Hexagonal NbRuB from first principles

NbRuB was derived from NbFeB (P-62m) by replacing Fe by Ru.

Quantum ESPRESSO relaxed the cell in PBE, with GBRV 1.5 ultrasoft PBE pseudopotentials, cutoffs of 40 Ry for the orbitals and 320 Ry for the density, and Gaussian smearing of 0.1 eV. A copy was also relaxed with the machine-learned potential PET-OMat-S and PBEsol (GPAW).

Computing times, on virtual CPUs of a shared server
Method | k-points | One run
PBE (Quantum ESPRESSO) | 6×6×9 | not given
PBEsol (GPAW) | 6×6×9 | 2.4 min on 2 CPUs
r2SCAN (GPAW) | 6×6×9 | 6.2 min on 8 CPUs
PET-OMat-S | n/a | under 1 s on 1 CPU
One run is the wall time to compute the 9-atom cell from scratch, at fixed geometry with those k-points, plus any analysis of its bands, orbitals and charges, which differs between methods.

The density of states is a broadened average over interpolated bands, and can be 20% or more from the value at the Fermi level itself.

The crystal is hexagonal (P-62m). Its primitive cell in extended XYZ format, in Å:
9
Lattice="6.3045 0 0 -3.1522 5.4598 0 0 0 3.2255" pbc="T T T"
B 3.152 1.82 0
B 0 3.64 0
B 0 0 1.613
Ru 2.38 4.123 0
Ru 1.544 0 0
Ru -0.772 1.337 0
Nb 1.3 2.252 1.613
Nb 3.704 0 1.613
Nb -1.852 3.208 1.613

Property | Method and value
Formation energy (eV/atom) | PBE gives −0.534, PET-OMat-S gives −0.500, PBEsol gives −0.566
Volume per atom (Å³) | PBE gives 12.34, PET-OMat-S gives 12.44, PBEsol gives 12.02
Bulk modulus (GPa) | PET-OMat-S gives 261
Density of states at E_F (states/eV per atom) | PBE gives 0.65, PBEsol gives 0.64

It has no band gap in PBE, and the states at the Fermi level are mainly Ru d and Nb d.

At 0 K, PET-OMat-S finds no imaginary vibration in a supercell of 18 atoms.